Computed properties of TaZrSe4 (P-3m1)

This crystal was built from TaMoSe4 (P-3m1; itself made from MoSe2 by substitution) by replacing Mo by Zr.

How was it computed?
PBE+D3(BJ): plane-wave DFT (GPAW), gave the structure

Computing times, on virtual CPUs of a shared server
Method | k-points | One run
PBE+D3(BJ) (GPAW) | 11×11×1 | 2.7 min on 2 CPUs
One run is the wall time to compute the 12-atom cell from scratch, at fixed geometry with those k-points, plus any analysis of its bands, orbitals and charges, which differs between methods.

The density of states is a broadened average over interpolated bands, and can be 20% or more from the value at the Fermi level itself.

What does the calculation predict?
Property | PBE+D3(BJ)
Formation energy (eV/atom) | −0.980
Volume per atom (Å³) | 22.75
Density of states within 0.4 eV of E_F (states/eV per atom) | 0.52

It has no band gap in PBE+D3(BJ), and the states at the Fermi level are mainly Ta d and Se p.

Where are the atoms?
The crystal is trigonal (P-3m1). Its primitive cell in fractional coordinates:
a, b, c = 3.535, 3.535, 25.227 Å; α, β, γ = 90°, 90°, 120°
Se 0.3333 0.6667 0.189
Se 0.6667 0.3333 0.9414
Se 0.3333 0.6667 0.0586
Se 0.6667 0.3333 0.811
Se 0.3333 0.6667 0.6948
Se 0.6667 0.3333 0.4415
Se 0.3333 0.6667 0.5585
Se 0.6667 0.3333 0.3052
Zr 0.6667 0.3333 0.6267
Zr 0.3333 0.6667 0.3733
Ta 0.6667 0.3333 0.1239
Ta 0.3333 0.6667 0.8761